Relaxed structures: FeCo2Ga

The amount of Cr in FeCo2Ga was varied, by putting it in place of one Fe atom in cells of 32 and 16 atoms. In each cell the atoms and the lattice relaxed.

Cr substituting for Fe in FeCo2Ga (Fm-3m), 12.5% Cr, spin-polarized, relaxed in PBEsol (our DFT code):
{"group": "Fm-3m", "cell": {"a": 11.275}, "sites": [["Co", "32f", 0.1248, 0.1248, 0.3752], ["Co", "32f", 0.1256, 0.1256, 0.1256], ["Cr", "4a", 0, 0, 0], ["Fe", "4b", 0, 0, 0.5], ["Fe", "24d", 0, 0.25, 0.25], ["Ga", "8c", 0.25, 0.25, 0.25], ["Ga", "24e", 0, 0, 0.2487]]}

Cr substituting for Fe in FeCo2Ga (Fm-3m), 25% Cr, spin-polarized, relaxed in PBEsol (our DFT code):
{"group": "Pm-3m", "cell": {"a": 5.638}, "sites": [["Co", "8g", 0.2507, 0.2507, 0.2507], ["Cr", "1a", 0, 0, 0], ["Fe", "3c", 0, 0.5, 0.5], ["Ga", "1b", 0.5, 0.5, 0.5], ["Ga", "3d", 0, 0, 0.5]]}

Cr substituting for Fe in FeCo2Ga (Fm-3m), 25% Cr, spin-polarized, relaxed in MS-PBEl (VASP):
{"group": "Pm-3m", "cell": {"a": 5.671}, "sites": [["Co", "8g", 0.2506, 0.2506, 0.2506], ["Cr", "1a", 0, 0, 0], ["Fe", "3c", 0, 0.5, 0.5], ["Ga", "1b", 0.5, 0.5, 0.5], ["Ga", "3d", 0, 0, 0.5]]}

Cr substituting for Fe in FeCo2Ga (Fm-3m), 25% Cr, spin-polarized, relaxed in HISS (our DFT code) (doubtful):
{"group": "Pm-3m", "cell": {"a": 5.925}, "sites": [["Co", "8g", 0.2562, 0.2562, 0.2562], ["Cr", "1a", 0, 0, 0], ["Fe", "3c", 0, 0.5, 0.5], ["Ga", "1b", 0.5, 0.5, 0.5], ["Ga", "3d", 0, 0, 0.5]]}

Cr substituting for Fe in FeCo2Ga (Fm-3m), 25% Cr, spin-polarized, relaxed in HSE06 (our DFT code) (doubtful):
{"group": "Pm-3m", "cell": {"a": 5.857}, "sites": [["Co", "8g", 0.2556, 0.2556, 0.2556], ["Cr", "1a", 0, 0, 0], ["Fe", "3c", 0, 0.5, 0.5], ["Ga", "1b", 0.5, 0.5, 0.5], ["Ga", "3d", 0, 0, 0.5]]}
